Relaxed structures: Ga4Se3S

The amount of Zn in strained Ga4Se3S was varied, by putting it in place of one Ga atom (site 2 of 4) in cells of 32 and 8 atoms. In each cell the atoms and the lattice normal to the strained plane relaxed.

Zn substituting for Ga (site 2 of 4) in Ga4Se3S (P3m1), under +2% of biaxial strain in the (0001) plane, 6.25% Zn, spin-polarized, relaxed in PBE+D3(BJ) (GPAW):
{"group": "P3m1", "cell": {"a": 7.624, "c": 15.293}, "sites": [["Ga", "1a", 0, 0, 0.0671], ["Ga", "1b", "1/3", "2/3", 0.4231], ["Ga", "1b", "1/3", "2/3", 0.5837], ["Ga", "3d", 0.3335, 0.1668, 0.423], ["Ga", "3d", 0.3337, 0.1668, 0.5836], ["Ga", "3d", 0.5015, 0.003, 0.0754], ["Ga", "3d", 0.5028, 0.0056, 0.9142], ["S", "1b", "1/3", "2/3", 0.8537], ["S", "3d", 0.3368, 0.1684, 0.8512], ["Se", "1b", "1/3", "2/3", 0.149], ["Se", "1c", "2/3", "1/3", 0.3465], ["Se", "1c", "2/3", "1/3", 0.6593], ["Se", "3d", 0.1666, 0.3332, 0.6593], ["Se", "3d", 0.1667, 0.3334, 0.3469], ["Se", "3d", 0.3306, 0.1653, 0.1503], ["Zn", "1a", 0, 0, 0.9064]]}

Zn substituting for Ga (site 2 of 4) in Ga4Se3S (P3m1), under +2% of biaxial strain in the (0001) plane, 25% Zn, relaxed in PBE+D3(BJ) (GPAW):
8
Lattice="-1.9061 -3.3014 0 -1.9061 3.3014 0 0 0 -15.0408" pbc="T T T"
Zn -1.906 1.1 -13.531
S 0 0 -12.964
Se -1.906 -1.1 -10.001
Ga 0 0 -8.843
Ga 0 0 -6.389
Se -1.906 -1.1 -5.216
Se 0 0 -2.197
Ga -1.906 1.1 -1.022
